Crystal record: RuCo (C2/m)

The starting structure is that of Ru (P6_3/mmc), with 1/2 of the Ru replaced by Co in one ordered arrangement.

GPAW relaxed the cell in PBE, with GPAW's PBE PAW data sets, plane waves to 650 eV, Gaussian smearing of 0.1 eV. A copy was also relaxed with the machine-learned potential MACE-MPA-0.

Computing times, on virtual CPUs of a shared server
Method | k-points | One run
PBE (GPAW) | 14×9×14 | 11 min on 8 CPUs
MACE-MPA-0 | n/a | under 1 s on 1 CPU
One run is the wall time to compute the 4-atom cell from scratch, at fixed geometry with those k-points, plus any analysis of its bands, orbitals and charges, which differs between methods.

The density of states is a broadened average over interpolated bands, and can be 20% or more from the value at the Fermi level itself. The Fermi velocity is from interpolated bands, which at times puts it 10 to 20% too low. The spins were started parallel, and another order may lie lower. The k-mesh alone can make changes of about 3% in the density of states, so its trend here is hardly resolved.

The crystal is monoclinic (C2/m). Its primitive cell in POSCAR format:
RuCo
1.0
-2.6472 0 0
0 -2.0837 -3.9558
1.3236 -4.6895 -0.0044
Co Ru
2 2
Direct
0.871 0.7967 0.742
0.129 0.2033 0.258
0.6217 0.7041 0.2434
0.3783 0.2959 0.7566

Property | PBE | MACE-MPA-0
Formation energy (eV/atom) | 0.123 | 0.135
Spin moment per atom (μB) | 0.51 | n/a
Volume per atom (Å³) | 12.27 | 12.35
Bulk modulus (GPa) | n/a | 255
Density of states at E_F (states/eV per atom) | 1.29 | n/a
Mean Fermi velocity (10⁵ m/s) | 3.1 | n/a

It has no band gap in PBE, and the states at the Fermi level are mainly Co d and Ru d.

A sample of this composition has been made, with a cell that fits P63/mmc (Koester and Horn, 1952).

At 0 K, MACE-MPA-0 finds no imaginary vibration in a supercell of 64 atoms. In PBE it is unstable against its elements.